Computed properties of Hf4S5SeTe2 (Pm)

The starting structure is that of HfS2 (P-3m1), with 1/4 of the S replaced by Te and 1/8 of the S replaced by Se in one ordered arrangement.

Method
Structure relaxed by HSE06+D3 in the program VASP. Also run on that structure: SCAN+rVV10 (VASP). Relaxed separately: r2SCAN+D3(BJ) (VASP).

Computing times, on virtual CPUs of a shared Intel Xeon server
Method | k-points | One run
HSE06+D3 (VASP) | 2×4×2 | 9.4 min on 16 CPUs
r2SCAN+D3(BJ) (VASP) | 4×9×4 | 2.8 min on 6 CPUs
SCAN+rVV10 (VASP) | 4×9×4 | 7.5 min on 2 CPUs
One run is the wall time to compute the 12-atom cell from scratch, at fixed geometry with those k-points, plus any analysis of its bands, orbitals and charges, which differs between methods. Semilocal runs correct the energies, forces and stresses of HSE06+D3 (VASP) for a coarse k-mesh, and a single run's time leaves them out.

Spin-orbit coupling is left out of the properties listed below, though the crystal holds Te. The formation energy's elemental references include the S8 molecule. HSE06+D3 (VASP): In tests on layered crystals, this functional mostly had a layer's own lattice within 1%, but put the layers 2 to 3% too far apart. SCAN+rVV10 is the meta-GGA SCAN with nonlocal correlation for dispersion forces. SCAN+rVV10 typically makes a semiconductor's gap 0.8 eV too narrow. The HSE06+D3 k-mesh is coarse, which can put its gap about 0.05 eV off.

Structure
data_Hf4S5SeTe2
_symmetry_space_group_name_H-M 'Pm'
_symmetry_Int_Tables_number 6
_cell_length_a 8.979
_cell_length_b 3.719
_cell_length_c 9.188
_cell_angle_alpha 90
_cell_angle_beta 90.1
_cell_angle_gamma 90
loop_
_atom_site_label
_atom_site_fract_x
_atom_site_fract_y
_atom_site_fract_z
S1 0.3022 0 0.5347
S2 0.6844 0 0.4753
S3 0.8026 0 0.018
S4 0.4405 0.5 0.237
S5 0.5528 0.5 0.7769
Se1 0.0372 0.5 0.2889
Te1 0.9733 0.5 0.6906
Te2 0.2305 0 0.9553
Hf1 0.9914 0.5 0.0047
Hf2 0.7396 0 0.7478
Hf3 0.4951 0.5 0.5056
Hf4 0.2504 0 0.2653

Properties
Property | Method and value
Band gap (eV) | HSE06+D3 gives 0.47, r2SCAN+D3(BJ) gives 0.17, SCAN+rVV10 gives 0.10
Formation energy (eV/atom) | r2SCAN+D3(BJ) gives −1.610
Volume per atom (Å³) | HSE06+D3 gives 25.56, r2SCAN+D3(BJ) gives 25.18

In HSE06+D3 the valence edge is mainly Te p; the conduction edge is mainly Hf d.